Relaxed structures: KNiP3O9

Biaxial strain was applied to KNiP3O9 in the (11-20) plane. Positive strain is tensile. The atoms and the rest of the lattice relaxed, so that the only stress is the imposed one.

KNiP3O9 (R3), spin-polarized, relaxed in PBE (VASP):
{"group": "R3", "cell": {"a": 10.202, "c": 7.085}, "sites": [["K", "3a", 0, 0, 0.508], ["Ni", "3a", 0, 0, 0.0004], ["O", "9b", 0.0504, 0.6971, 0.0745], ["O", "9b", 0.08, 0.8926, 0.8247], ["O", "9b", 0.1881, 0.0745, 0.1727], ["P", "9b", 0.1043, 0.7617, 0.8633]]}

KNiP3O9 (R3), -1.5% biaxial strain in the (11-20) plane, spin-polarized, relaxed in PBE (VASP):
14
Lattice="2.3296 2.9013 5.1397 2.3264 -5.8018 0.001 2.3232 2.9005 -5.1363" pbc="T T T"
P 3.277 -3.742 -2.304
P 3.274 3.835 -2.156
O 4.091 -2.415 -1.806
O 5.782 -0.605 -1.554
O 1.262 0.936 -1.361
O 4.092 2.728 -1.271
O 1.251 -1.627 -0.161
Ni 0.015 0 0.01
K 3.45 -0.009 0.026
O 5.763 1.625 0.218
O 5.783 -1.029 1.358
O 1.253 0.708 1.528
O 4.097 -0.312 3.055
P 3.271 -0.093 4.447

KNiP3O9 (R3), -0.75% biaxial strain in the (11-20) plane, spin-polarized, relaxed in PBE (VASP):
14
Lattice="2.3456 2.923 5.1201 2.3441 -5.846 0.0006 2.3426 2.9229 -5.1186" pbc="T T T"
P 3.303 -3.763 -2.292
P 3.302 3.851 -2.147
O 4.143 -2.457 -1.779
O 5.822 -0.631 -1.547
O 1.252 0.942 -1.363
O 4.144 2.748 -1.279
O 1.247 -1.641 -0.15
Ni 0.006 0 0.005
K 3.468 -0.004 0.013
O 5.813 1.643 0.209
O 5.822 -1.016 1.348
O 1.247 0.707 1.516
O 4.146 -0.29 3.048
P 3.301 -0.088 4.432

KNiP3O9 (R3), +0.75% biaxial strain in the (11-20) plane, spin-polarized, relaxed in PBE (VASP):
14
Lattice="2.3781 2.9673 5.0829 2.3795 -5.9343 -0.0008 2.3809 2.967 -5.084" pbc="T T T"
P 3.357 -3.805 -2.268
P 3.358 3.882 -2.128
O 4.248 -2.543 -1.727
O 5.902 -0.685 -1.531
O 1.231 0.955 -1.366
O 4.248 2.788 -1.298
O 1.236 -1.671 -0.129
K 3.504 0.003 -0.012
Ni 7.127 0 -0.007
O 5.911 1.681 0.19
O 5.902 -0.99 1.331
O 1.236 0.707 1.492
O 4.246 -0.246 3.036
P 3.359 -0.076 4.403

KNiP3O9 (R3), +1.5% biaxial strain in the (11-20) plane, spin-polarized, relaxed in PBE (VASP):
14
Lattice="2.3943 2.9898 5.0658 2.3972 -5.9785 -0.002 2.4001 2.9887 -5.0679" pbc="T T T"
P 3.385 -3.826 -2.256
P 3.387 3.898 -2.121
O 4.303 -2.589 -1.703
O 5.942 -0.713 -1.524
O 1.22 0.962 -1.368
O 4.302 2.808 -1.313
O 1.229 -1.686 -0.116
K 3.522 0.004 -0.023
Ni 7.17 0 -0.014
O 5.958 1.699 0.181
O 5.941 -0.976 1.324
O 1.229 0.709 1.479
O 4.299 -0.22 3.034
P 3.389 -0.07 4.389

KNiP3O9 (R3), +1.5% biaxial strain in the (11-20) plane, other dimensions held, spin-polarized, relaxed in PBE (VASP):
14
Lattice="2.3972 2.9892 5.101 2.3972 -5.9785 0 2.3972 2.9892 -5.101" pbc="T T T"
P 3.386 -3.826 -2.266
P 3.387 3.899 -2.134
O 4.305 -2.59 -1.711
O 5.944 -0.717 -1.525
O 1.217 0.963 -1.377
O 4.304 2.806 -1.332
O 1.223 -1.688 -0.123
K 3.52 0.003 -0.014
Ni 7.169 0.001 -0.006
O 5.955 1.698 0.171
O 5.946 -0.975 1.349
O 1.224 0.716 1.496
O 4.304 -0.217 3.06
P 3.39 -0.071 4.412
